Relaxed structures: HfGeO4

One point defect at a time was put into HfGeO4: Hf vacancy; Ge vacancy. The perfect cell has 48 atoms. Its lattice was held, and the atoms relaxed.

A neutral Hf vacancy in HfGeO4 (Cmmm), 48-atom cell, spin-polarized, relaxed in PBE:
{"group": "Fmmm", "cell": {"a": 12.309, "b": 13.16, "c": 13.432}, "sites": [["Ge", "16n", 0.1252, 0, 0.2492], ["Ge", "16o", 0.123, 0.2431, 0], ["Hf", "4a", 0, 0, 0], ["Hf", "8c", 0, 0.25, 0.25], ["Hf", "8f", 0.25, 0.25, 0.25], ["Hf", "8g", 0.2295, 0, 0.5], ["O", "8i", 0, 0, 0.1564], ["O", "8i", 0, 0, 0.3392], ["O", "16j", 0.25, 0.25, 0.0931], ["O", "16m", 0, 0.2423, 0.093], ["O", "16n", 0.2483, 0, 0.3419], ["O", "16o", 0.1291, 0.1181, 0.5], ["O", "16o", 0.1296, 0.1014, 0], ["O", "32p", 0.125, 0.1455, 0.2507]]}

A neutral Ge vacancy in HfGeO4 (Cmmm), 48-atom cell, spin-polarized, relaxed in PBE:
{"group": "Fmmm", "cell": {"a": 12.309, "b": 13.16, "c": 13.432}, "sites": [["Ge", "4b", 0, 0, 0.5], ["Ge", "8c", 0, 0.25, 0.25], ["Ge", "8f", 0.25, 0.25, 0.25], ["Ge", "8g", 0.2398, 0, 0.5], ["Hf", "16n", 0.1243, 0, 0.25], ["Hf", "16o", 0.1228, 0.242, 0], ["O", "8h", 0, 0.146, 0.5], ["O", "8h", 0, 0.1485, 0], ["O", "16k", 0.25, 0.1063, 0.25], ["O", "16m", 0, 0.1044, 0.2461], ["O", "16n", 0.119, 0, 0.4069], ["O", "16n", 0.1577, 0, 0.1012], ["O", "16o", 0.2451, 0.1451, 0.5], ["O", "32p", 0.1252, 0.2497, 0.3413]]}
